Relaxed structures: Sn3SiC4

In Sn3SiC4, one Sn atom in 12 was replaced by P or Ga. All runs used one cell of 32 atoms, in which the atoms and the lattice relaxed.

P substituting for Sn in Sn3SiC4 (P-43m), 1 in 12, spin-polarized, relaxed in PBE:
{"group": "I-42m", "cell": {"a": 9.679, "c": 9.755}, "sites": [["C", "8i", 0.1167, 0.1167, 0.5993], ["C", "8i", 0.1405, 0.1405, 0.1125], ["C", "16j", 0.1356, 0.3635, 0.8827], ["P", "2b", 0, 0, 0.5], ["Si", "8i", 0.2458, 0.2458, 0.4953], ["Sn", "2a", 0, 0, 0], ["Sn", "4c", 0, 0.5, 0], ["Sn", "16j", 0.0011, 0.2462, 0.2516]]}

Ga substituting for Sn in Sn3SiC4 (P-43m), 1 in 12, relaxed in PBE:
{"group": "I-42m", "cell": {"a": 9.761, "c": 9.748}, "sites": [["C", "8i", 0.1305, 0.1305, 0.608], ["C", "8i", 0.1361, 0.1361, 0.115], ["C", "16j", 0.135, 0.3637, 0.8848], ["Ga", "2b", 0, 0, 0.5], ["Si", "8i", 0.2483, 0.2483, 0.5002], ["Sn", "2a", 0, 0, 0], ["Sn", "4c", 0, 0.5, 0], ["Sn", "16j", 0.0005, 0.2476, 0.7469]]}
